Computed properties of Hf4WN4 (I4/m)

Hf4WN4 was modelled from Hf4TiN4 (I4/m) by replacing Ti by W.

Method
The geometry is from r2SCAN (VASP, 520 eV cutoff) under symmetry constraints. Values from the machine-learned potential MACE-MPA-0 and BEEF-vdW (VASP) follow a separate relaxation.

Computing times, on virtual CPUs of a shared Intel Xeon server
Method | k-points | One run
r2SCAN (VASP) | 8×8×8 | not given
r2SCAN (GPAW) | 8×8×8 | 7.4 min on 8 CPUs
BEEF-vdW (VASP) | 8×8×8 | not given
MS2 (VASP) | 8×8×8 | not given
HSE12s (VASP) | 4×4×4 | not given
HSE06 (VASP) | 4×4×4 | not given
MACE-MPA-0 | n/a | under 1 s on 1 CPU
One run is the wall time to compute the 9-atom cell from scratch, at fixed geometry with those k-points, plus any analysis of its bands, orbitals and charges, which differs between methods.

BEEF-vdW is a GGA with nonlocal correlation for dispersion forces, fitted with surface chemistry in mind. The density of states is a broadened average over interpolated bands, and can be 20% or more from the value at the Fermi level itself.

Structure
Tetragonal, I4/m (No. 87), with a = 6.974 Å, c = 4.510 Å
N 8h (0.304, 0.099, 0)
W 2a (0, 0, 0)
Hf 8h (0.204, 0.401, 0)

Properties
Method | Formation energy (eV/atom) | Volume per atom (Å³) | Bulk modulus (GPa) | Density of states at E_F (states/eV per atom)
r2SCAN | −1.596 | 12.19 | n/a | 0.15
MACE-MPA-0 | −1.410 | 12.44 | 246 | n/a
BEEF-vdW | −1.323 | 12.40 | n/a | 0.18

It has no band gap in r2SCAN, and the states at the Fermi level are mainly Hf d and W d.

Stability
At 0 K, MACE-MPA-0 finds no imaginary vibration in a supercell of 72 atoms.